Computed properties of Au5CoNi2 (I4/mmm)

Au5CoNi2 was modelled from Rh5CoNi2 (I4/mmm) by replacing Rh by Ir, then replacing Ir by Au.

Method
PBEsol: plane-wave DFT (VASP), gave the structure
PET-OMat-S: machine-learned potential, relaxed for itself

Computing times, on virtual CPUs of a shared Intel Xeon server
Method | k-points | One run
PBEsol (VASP) | 10×10×10 | not given
MS2 (GPAW) | 10×10×10 | 31 min on 8 CPUs
PET-OMat-S | n/a | under 1 s on 1 CPU
PBEsol+DMFT (w2dynamics) | 10×10×10 | not given
One run is the wall time to compute the 8-atom cell from scratch, at fixed geometry with those k-points, plus any analysis of its bands, orbitals and charges, which differs between methods. DMFT's k-points and times are for primitive cells, which can have fewer atoms, and one run covers its bands and all the iterations of its loop.

The anisotropy is the energy with the spins across an axis, as a mean over such directions, less that with them along it. Here that axis is the crystal's main axis of symmetry. It is the spin-orbit part alone, with no dipolar or shape energy, for a perfectly ordered crystal at 0 K, from the magnetic force theorem on a finer k-mesh than the one listed (in the first method, 16×16×16). In tests on 17 metals, PBEsol gave the measured sign for 16, but came within a factor of two for only 10. Bulk Au5CoNi2 was computed with parallel spins. At its relaxed geometry under PBEsol, the lower of two antiparallel starts ends within 15 meV per magnetic atom, so the true order is left open.

Structure
The crystal is tetragonal (I4/mmm). Its primitive cell in extended XYZ format, in Å:
8
Lattice="-2.7721 2.7721 3.8191 2.7721 -2.7721 3.8191 2.7721 2.7721 -3.8191" pbc="T T T"
Co 0 0 0
Ni 0 2.772 0
Ni 2.772 0 0
Au 0 0 3.819
Au 1.386 1.386 1.91
Au -1.386 1.386 1.91
Au 1.386 1.386 -1.91
Au 1.386 -1.386 1.91

Properties
Property | PBEsol | PET-OMat-S
Formation energy (eV/atom) | 0.167 | 0.160
Spin moment per atom (μB) | 0.32 | n/a
Volume per atom (Å³) | 14.67 | 15.41
Magnetocrystalline anisotropy (positive for an easy axis), in meV/atom | 0.027 | n/a

It has no band gap in PBEsol, and the states at the Fermi level are mainly Co d and Ni d. Dynamical mean-field theory (PBEsol+DMFT in w2dynamics; U = 7.3 eV and J = 0.88 eV on Co d; U = 8.5 eV and J = 0.93 eV on Ni d) describes the paramagnet at 600 K. Such results depend on U and J. The paramagnet is a metal whose carriers scatter off the localised d electrons of Co, so no mass enhancement is given. It has unscreened d moments of up to 1.8 μB.

Stability
At 0 K, PET-OMat-S finds a vibration that is very soft or unstable. In PBEsol it is unstable against its elements.